Computed properties of Y2AuO4 (I4/mmm)

Y2AuO4 was modelled from La2AuO4 (I4/mmm) by replacing La by Y.

Method
Structure relaxed by PBEsol in the program VASP. Relaxed separately: the machine-learned potential SevenNet-l3i5.

Computing times, on virtual CPUs of a shared server
Method | k-points | One run
PBEsol (VASP) | 9×9×9 | 71 s on 2 CPUs
SevenNet-l3i5 | n/a | under 1 s on 1 CPU
One run is the wall time to compute the 7-atom cell from scratch, at fixed geometry with those k-points, plus any analysis of its bands, orbitals and charges, which differs between methods.

A machine-learned potential finds that this structure, once disturbed, distorts and gains at least 148 meV per atom. The density of states is a broadened average over interpolated bands, and can be 20% or more from the value at the Fermi level itself. The orbitals' densities at the program's own Fermi level add up to more than the PBEsol density of states. Two such values in three are over 10% too low, and some by half.

Properties
Property | PBEsol | SevenNet-l3i5
Formation energy (eV/atom) | −2.510 | −2.358
Volume per atom (Å³) | 13.30 | 14.01
Bulk modulus (GPa) | n/a | 137
Density of states at E_F (states/eV per atom) | 0.06 | n/a
Shear modulus (GPa) | n/a | 35
Highest phonon at Γ (cm⁻¹) | n/a | 568

It has no band gap in PBEsol, and the states at the Fermi level are mainly Au d and O p. Local-orbital WC in the program SIESTA disagrees on the highest TO phonon at Γ, giving 724 cm⁻¹.

Stability
At 0 K, local-orbital WC in the program SIESTA finds it unstable, with imaginary vibration at the zone centre (down to 161i cm⁻¹).

Structure
The crystal is tetragonal (I4/mmm). Its primitive cell in POSCAR format:
Y2AuO4
1.0
0 -4.0338 0
-4.0338 0 0
2.0169 -2.0169 -5.7212
O Y Au
4 2 1
Direct
0.25 0.25 0.5
0.75 0.75 0.5
0.5 0 0
0 0.5 0
0.8427 0.1573 0.3146
0.1573 0.8427 0.6854
0.5 0.5 0